Relaxed structures: CoNi4

Films of CoNi4 with (10-11) faces were cut to different thicknesses. Each has the bulk's composition, and bare surfaces. Indices refer to the conventional cell of the ordered crystal (R-3m). On the cubic axes of the simpler crystal in which Co and Ni aren't told apart, (10-11) is of the type {733}. The in-plane lattice was held at the bulk's, and all atoms relaxed.

CoNi4 (R-3m), spin-polarized, relaxed in r2SCAN:
{"group": "R-3m", "cell": {"a": 2.456, "c": 30.295}, "sites": [["Co", "3a", 0, 0, 0], ["Ni", "6c", 0, 0, 0.1998], ["Ni", "6c", 0, 0, 0.4]]}

The (10-11) surface of CoNi4 (R-3m), 4.2 Å film, spin-polarized, relaxed in r2SCAN:
10
Lattice="2.4562 0 0 -1.2281 10.123 0 0 0 16.8011" pbc="T T F"
Ni 1.228 8.045 6.694
Ni 0 3.993 6.986
Co 0 9.949 7.401
Ni 1.228 5.9 7.755
Ni 0 1.84 8.068
Ni 0 7.833 8.733
Ni 1.228 3.773 9.046
Co 1.228 9.847 9.4
Ni 0 5.68 9.815
Ni 1.228 1.628 10.107

The (10-11) surface of CoNi4 (R-3m), 4.2 Å film, spin-polarized, relaxed in PBEsol:
10
Lattice="2.4456 0 0 -1.2228 10.0456 0 0 0 16.8011" pbc="T T F"
Ni 1.223 8.009 6.673
Ni 0 3.955 7.08
Co 0 9.888 7.407
Ni 1.223 5.888 7.688
Ni 0 1.81 8.077
Ni 0 7.789 8.725
Ni 1.223 3.711 9.113
Co 1.223 9.757 9.394
Ni 0 5.644 9.721
Ni 1.223 1.59 10.128

The (10-11) surface of CoNi4 (R-3m), 6.3 Å film, spin-polarized, relaxed in r2SCAN:
15
Lattice="2.4562 0 0 -1.2281 10.123 0 0 0 18.9138" pbc="T T F"
Ni 1.228 8.072 6.618
Ni 0 3.969 7.034
Co 0 9.969 7.406
Ni 1.228 5.894 7.716
Ni 0 1.822 8.133
Ni 0 7.839 8.646
Ni 1.228 3.771 9.057
Co 1.228 9.823 9.457
Ni 0 5.752 9.857
Ni 1.228 1.684 10.268
Ni 1.228 7.701 10.781
Ni 0 3.629 11.198
Co 0 9.678 11.508
Ni 1.228 5.554 11.88
Ni 0 1.451 12.295

The (10-11) surface of CoNi4 (R-3m), 6.3 Å film, spin-polarized, relaxed in PBEsol:
15
Lattice="2.4456 0 0 -1.2228 10.0456 0 0 0 18.9138" pbc="T T F"
Ni 1.223 8.001 6.633
Ni 0 3.943 7.035
Co 0 9.884 7.414
Ni 1.223 5.863 7.73
Ni 0 1.803 8.109
Ni 0 7.796 8.663
Ni 1.223 3.741 9.056
Co 1.223 9.748 9.457
Ni 0 5.709 9.858
Ni 1.223 1.655 10.251
Ni 1.223 7.647 10.805
Ni 0 3.588 11.184
Co 0 9.612 11.5
Ni 1.223 5.507 11.879
Ni 0 1.449 12.281

The (10-11) surface of CoNi4 (R-3m), 8.5 Å film, spin-polarized, relaxed in r2SCAN:
20
Lattice="2.4562 0 0 -1.2281 10.123 0 0 0 21.0265" pbc="T T F"
Ni 1.228 8.059 6.606
Ni 0 3.977 6.986
Co 0 9.953 7.411
Ni 1.228 5.89 7.74
Ni 0 1.822 8.103
Ni 0 7.834 8.639
Ni 1.228 3.783 9.017
Co 1.228 9.843 9.455
Ni 0 5.744 9.897
Ni 1.228 1.67 10.264
Ni 1.228 7.703 10.762
Ni 0 3.629 11.13
Co 0 9.653 11.571
Ni 1.228 5.591 12.009
Ni 0 1.539 12.387
Ni 0 7.551 12.923
Ni 1.228 3.483 13.287
Co 1.228 9.543 13.616
Ni 0 5.396 14.041
Ni 1.228 1.314 14.42

The (10-11) surface of CoNi4 (R-3m), 8.5 Å film, spin-polarized, relaxed in PBEsol:
20
Lattice="2.4456 0 0 -1.2228 10.0456 0 0 0 21.0265" pbc="T T F"
Ni 1.223 8.006 6.624
Ni 0 3.945 7.029
Co 0 9.887 7.415
Ni 1.223 5.861 7.728
Ni 0 1.805 8.114
Ni 0 7.792 8.648
Ni 1.223 3.74 9.052
Co 1.223 9.765 9.458
Ni 0 5.702 9.874
Ni 1.223 1.64 10.268
Ni 1.223 7.661 10.758
Ni 0 3.6 11.153
Co 0 9.582 11.568
Ni 1.223 5.562 11.975
Ni 0 1.51 12.379
Ni 0 7.496 12.912
Ni 1.223 3.441 13.298
Co 1.223 9.46 13.611
Ni 0 5.357 13.998
Ni 1.223 1.296 14.403
